Crystal record: Y2MnTiO6 (P21/m)

The starting structure is that of LaMnO3 (Pnma), with half of the Mn replaced by Ti and La replaced by Y in one ordered arrangement.

The geometry is from PBE (VASP, 520 eV cutoff) under symmetry constraints. Values from the machine-learned potential PET-OMat-S follow a separate relaxation.

Computing times, on virtual CPUs of a shared server
Method | k-points | One run
PBE (VASP) | 6×4×5 | 8.8 min on 16 CPUs
PET-OMat-S | n/a | under 1 s on 1 CPU
One run is the wall time to compute the 20-atom cell from scratch, at fixed geometry with those k-points, plus any analysis of its bands, orbitals and charges, which differs between methods.

PBE often misses the gap of magnetic compounds like this one. The formation energy's elemental references include antiferromagnetic fcc Mn. Bulk Y2MnTiO6 was computed with parallel spins. At its relaxed geometry under PBE, one antiparallel start ends about 45 meV per magnetic atom lower, so the moment, gap and stability given are not the ground state's.

Monoclinic, P21/m (No. 11), with a = 5.364 Å, b = 7.710 Å, c = 5.733 Å, β = 90.7°
O 2e (0.620, 1/4, 0.548), 2e (0.875, 1/4, 0.049), 4f (0.325, 0.063, 0.205), 4f (0.203, 0.061, 0.676)
Ti 2d (1/2, 0, 1/2)
Mn 2a (0, 0, 0)
Y 2e (0.516, 3/4, 0.064), 2e (0.019, 1/4, 0.422)

Y has 8 O at 2.19 to 2.75 Å; Ti has 6 O at 1.95 to 2.05 Å; Mn has 6 O at 2.06 to 2.21 Å.

At 0 K, PET-OMat-S finds it unstable, with imaginary vibration at the zone centre (down to 55i cm⁻¹).

Method | Formation energy (eV/atom) | Spin moment per atom (μB) | Volume per atom (Å³) | Bulk modulus (GPa)
PBE | −3.007 | 0.50 | 11.85 | n/a
PET-OMat-S | n/a | n/a | 12.02 | 156

It has no band gap in PBE.